Relaxed structures: LaScIr4

One point defect at a time was put into LaScIr4: Sc vacancy; Ir-on-Sc antisite; La vacancy. The perfect cell has 24 atoms. Its lattice was held, and the atoms relaxed.

A neutral Sc vacancy in LaScIr4 (F-43m), 24-atom cell, relaxed in PBEsol (VASP):
{"group": "P-43m", "cell": {"a": 7.503}, "sites": [["Ir", "4e", 0.3775, 0.3775, 0.3775], ["Ir", "12i", 0.134, 0.134, 0.3874], ["La", "4e", 0.2263, 0.2263, 0.7737], ["Sc", "3c", 0, 0.5, 0.5]]}

A neutral Ir-on-Sc antisite in LaScIr4 (F-43m), 24-atom cell, relaxed in PBEsol (VASP):
24
Lattice="7.5032 0 0 0 7.5032 0 0 0 7.5032" pbc="T T T"
Sc 3.739 3.785 0.116
Ir 0.903 2.743 0.937
Ir 2.77 0.929 0.994
Ir 4.595 6.465 0.999
Ir 6.503 4.614 1.057
La 5.684 1.706 1.794
La 1.687 5.729 1.82
Ir 2.767 2.874 2.779
Ir 0.901 0.941 2.886
Ir 4.632 4.65 2.873
Ir 6.446 6.522 2.909
Sc 7.39 3.757 3.739
Sc 3.765 7.408 3.766
Ir 4.725 2.787 4.648
Ir 2.855 4.745 4.736
Ir 0.91 6.529 4.733
Ir 6.566 0.924 4.777
La 1.968 1.986 5.539
La 5.71 5.703 5.816
Ir 4.621 0.918 6.584
Ir 6.51 2.79 6.593
Ir 0.921 4.639 6.605
Ir 2.724 6.587 6.6
Ir 0.405 0.423 7.096

A neutral La vacancy in LaScIr4 (F-43m), 24-atom cell, relaxed in PBEsol (VASP):
{"group": "P-43m", "cell": {"a": 7.503}, "sites": [["Ir", "4e", 0.1242, 0.1242, 0.1242], ["Ir", "12i", 0.1248, 0.3747, 0.3747], ["La", "3d", 0, 0, 0.5], ["Sc", "4e", 0.3009, 0.3009, 0.6991]]}
